Monoclinic Y2RuCo from first principles

The starting structure is a calculated one from the Alexandria database (agm003629088).

The geometry is from PBEsol (our DFT code, 420 eV cutoff) under symmetry constraints. Values from the hybrid HSE06 (our DFT code), the machine-learned potential MACE-MPA-0 and r2SCAN (our DFT code) follow a separate relaxation.

Computing times, on virtual CPUs of a shared AMD EPYC server
Method | k-points | One run
PBEsol (our DFT code) | 7×9×5 | 2.5 min on 1 CPU
r2SCAN (our DFT code) | 7×9×5 | 1.7 min on 2 CPUs
HSE06 (our DFT code) | 6×7×4 | 2.9 min on 8 CPUs
HISS (our DFT code) | 6×7×4 | 3.2 min on 8 CPUs
MACE-MPA-0 | n/a | under 1 s on 1 CPU
PBEsol+DMFT (w2dynamics) | 8×6×4 | not given
One run is the wall time to compute the 8-atom cell from scratch, at fixed geometry with those k-points, plus any analysis of its bands, orbitals and charges, which differs between methods. DMFT's k-points and times are for primitive cells, which can have fewer atoms, and one run covers its bands and all the iterations of its loop.

HSE06 tends to make a metal's bands too wide and its moments too large, so a GGA is often nearer to measurement. The density of states is a broadened average over interpolated bands, and can be 20% or more from the value at the Fermi level itself. Bulk Y2RuCo was computed with parallel spins. At its relaxed geometry under PBEsol, one antiparallel start ends within 15 meV per magnetic atom, so the true order is left open.

Formation energy (eV/atom): PBEsol gives −0.193, MACE-MPA-0 gives −0.239
Spin moment per atom (μB): PBEsol gives 0.17, HSE06 gives 0.49, r2SCAN gives 0.31
Volume per atom (Å³): PBEsol gives 20.69, MACE-MPA-0 gives 21.74
Bulk modulus (GPa): PBEsol gives 80, MACE-MPA-0 gives 78
Density of states within 0.4 eV of E_F (states/eV per atom): PBEsol gives 0.99, HSE06 gives 0.58, r2SCAN gives 0.79
Shear modulus (GPa): PBEsol gives 32, MACE-MPA-0 gives 30

It has no band gap in PBEsol. It has none in HSE06 or HISS either. r2SCAN-L in the program VASP has no result, as it failed a test of convergence. Dynamical mean-field theory (PBEsol+DMFT in w2dynamics; U = 7.3 eV and J = 0.88 eV on Co d; U = 4.7 eV and J = 0.62 eV on Ru d) describes the paramagnet at 600 K. Such results depend on U and J. The paramagnet is a Fermi liquid. It has a mass enhancement of 1.5 and no large unscreened d moment.

At 0 K, PBEsol finds no imaginary vibration at the zone centre.

The crystal is monoclinic (P21/m). Its primitive cell in extended XYZ format, in Å:
8
Lattice="5.4163 0 -0.0033 0 3.9831 0 -2.2349 0 7.6739" pbc="T T T"
Co 2.964 2.987 2.159
Co 0.217 0.996 5.512
Y 0.237 2.987 3.251
Y 2.944 0.996 4.42
Y 1.822 2.987 7.136
Y 1.359 0.996 0.535
Ru -0.811 2.987 5.942
Ru 3.992 0.996 1.729